Crystal record: In3SiCP2N (Pm)

This crystal was built from Ga3SiCN3 (Pm) by replacing 66.7% of the N by P in an ordered pattern, then replacing Ga by In.

VASP relaxed the cell in r2SCAN, with PBE PAW potentials (C, N, Si, P, In_d), a 520 eV cutoff, Gaussian smearing of 0.1 eV. That geometry also served for the hybrid HSE06 (VASP). A copy was also relaxed with PBEsol (VASP).

Computing times, on virtual CPUs of a shared Intel Xeon server
Method | k-points | One run
r2SCAN (VASP) | 6×10×6 | 3.2 min on 4 CPUs
PBEsol (VASP) | 6×10×6 | 3.1 min on 2 CPUs
MGGAC (VASP) | 6×10×6 | 4.8 min on 2 CPUs
HSE06 (VASP) | 6×10×6 | 39 min on 16 CPUs
One run is the wall time to compute the 8-atom cell from scratch, at fixed geometry with those k-points, plus any analysis of its bands, orbitals and charges, which differs between methods. HSE06 (VASP) takes its exact exchange from every second k-point along each axis.

The formation energy's elemental references include diamond-cubic C and orthorhombic P.

The crystal is monoclinic (Pm). Its primitive cell in JSON:
{"lattice_angstrom": [[6.2331, 0.0, 0.0578], [0.0, 3.5853, 0.0], [0.0233, 0.0, 6.5638]], "species": ["C", "N", "P", "P", "Si", "In", "In", "In"], "fractional": [[0.1108, 0.0, 0.3473], [0.6208, 0.0, 0.0104], [0.6682, 0.5, 0.4934], [0.1232, 0.5, 0.8002], [0.0278, 0.5, 0.4668], [0.969, 0.0, 0.0305], [0.4694, 0.0, 0.3093], [0.5256, 0.5, 0.851]]}

Si has 2 C at 2.02 and 2 P at 2.25 to 2.28 Å.

Property | r2SCAN | HSE06 | PBEsol
Band gap (eV) | 0.14 | 0.60 | 0.00
Formation energy (eV/atom) | 0.029 | n/a | 0.129
Volume per atom (Å³) | 18.34 | n/a | 18.12

The r2SCAN gap is so narrow that the bands may be crossed or inverted. The hybrid MN15 in the program VASP has no result, as it failed a test of convergence.

At 0 K, the machine-learned potential MACE-MPA-0 finds no imaginary vibration in a supercell of 64 atoms. In r2SCAN it is unstable against its elements.